Relaxed structures: CuInO2

In CuInO2, every In atom was replaced by Al, Sc or Ga. Each began in the structure of CuInO2, and the atoms and the lattice relaxed within its symmetry.

CuAlO2 (P63/mmc), relaxed in LDA (VASP):
{"group": "P6_3/mmc", "cell": {"a": 2.825, "c": 11.18}, "sites": [["Al", "2a", 0, 0, 0], ["Cu", "2c", "1/3", "2/3", 0.25], ["O", "4f", "1/3", "2/3", 0.0859]]}

CuScO2 (P63/mmc), relaxed in LDA (VASP):
{"group": "P6_3/mmc", "cell": {"a": 3.174, "c": 11.217}, "sites": [["Cu", "2c", "1/3", "2/3", 0.25], ["O", "4f", "1/3", "2/3", 0.0899], ["Sc", "2a", 0, 0, 0]]}

CuScO2 (P63/mmc), held on the lattice of CuInO2, relaxed in LDA (VASP):
{"group": "P6_3/mmc", "cell": {"a": 3.277, "c": 11.428}, "sites": [["Cu", "2c", "1/3", "2/3", 0.25], ["O", "4f", "1/3", "2/3", 0.0891], ["Sc", "2a", 0, 0, 0]]}
